Relaxed structures: MgLaAg

In MgLaAg, one Ag atom in 9 (6-fold site) was replaced by Ni or Pd. All runs used one cell of 27 atoms, in which the atoms and the lattice relaxed.

MgLaAg (P-62m), relaxed in r2SCAN (VASP):
{"group": "P-62m", "cell": {"a": 7.922, "c": 4.346}, "sites": [["Ag", "1a", 0, 0, 0], ["Ag", "2d", "1/3", "2/3", 0.5], ["La", "3f", 0, 0.5826, 0], ["Mg", "3g", 0, 0.2348, 0.5]]}

MgLaAg (P-62m), relaxed in PBEsol (VASP):
{"group": "P-62m", "cell": {"a": 7.759, "c": 4.345}, "sites": [["Ag", "1a", 0, 0, 0], ["Ag", "2d", "1/3", "2/3", 0.5], ["La", "3f", 0, 0.5823, 0], ["Mg", "3g", 0, 0.2376, 0.5]]}

Ni substituting for Ag (6-fold site) in MgLaAg (P-62m), 1 in 9, relaxed in r2SCAN (VASP):
{"group": "R3m", "cell": {"a": 13.631, "c": 13.013}, "sites": [["Ag", "3a", 0, 0, 0.6665], ["Ag", "3a", 0, 0, 0.9987], ["Ag", "18c", 0.0008, 0.3341, 0.1668], ["La", "9b", 0.052, 0.526, 0.3348], ["La", "9b", 0.056, 0.528, 0.6666], ["La", "9b", 0.0669, 0.5335, 0.9991], ["Mg", "9b", 0.1517, 0.0759, 0.1719], ["Mg", "9b", 0.1532, 0.0766, 0.4966], ["Mg", "9b", 0.158, 0.079, 0.8312], ["Ni", "3a", 0, 0, 0.3334]]}

Ni substituting for Ag (6-fold site) in MgLaAg (P-62m), 1 in 9, relaxed in PBEsol (VASP):
{"group": "R3m", "cell": {"a": 13.345, "c": 13.018}, "sites": [["Ag", "3a", 0, 0, 0.6668], ["Ag", "3a", 0, 0, 0.9978], ["Ag", "18c", 0.0012, 0.3337, 0.1668], ["La", "9b", 0.0516, 0.5258, 0.3348], ["La", "9b", 0.0557, 0.5279, 0.6661], ["La", "9b", 0.0681, 0.5341, 0.9997], ["Mg", "9b", 0.1537, 0.0769, 0.1708], ["Mg", "9b", 0.1557, 0.0779, 0.4981], ["Mg", "9b", 0.1604, 0.0802, 0.8306], ["Ni", "3a", 0, 0, 0.3339]]}

Pd substituting for Ag (6-fold site) in MgLaAg (P-62m), 1 in 9, relaxed in r2SCAN (VASP):
{"group": "R3m", "cell": {"a": 13.687, "c": 12.996}, "sites": [["Ag", "3a", 0, 0, 0.6664], ["Ag", "3a", 0, 0, 0.9994], ["Ag", "18c", 0.0001, 0.3329, 0.5001], ["La", "9b", 0.0529, 0.5265, 0.3344], ["La", "9b", 0.056, 0.528, 0.6666], ["La", "9b", 0.0604, 0.5302, 0.9993], ["Mg", "9b", 0.1534, 0.0767, 0.1703], ["Mg", "9b", 0.1542, 0.0771, 0.4975], ["Mg", "9b", 0.1571, 0.0785, 0.8321], ["Pd", "3a", 0, 0, 0.3336]]}

Pd substituting for Ag (6-fold site) in MgLaAg (P-62m), 1 in 9, relaxed in PBEsol (VASP):
{"group": "R3m", "cell": {"a": 13.401, "c": 13.003}, "sites": [["Ag", "3a", 0, 0, 0.6666], ["Ag", "3a", 0, 0, 0.9988], ["Ag", "18c", 0.0006, 0.3337, 0.1668], ["La", "9b", 0.053, 0.5265, 0.3344], ["La", "9b", 0.0556, 0.5278, 0.6664], ["La", "9b", 0.0612, 0.5306, 0.9995], ["Mg", "9b", 0.1554, 0.0777, 0.1695], ["Mg", "9b", 0.1564, 0.0782, 0.4984], ["Mg", "9b", 0.1593, 0.0796, 0.8319], ["Pd", "3a", 0, 0, 0.3338]]}
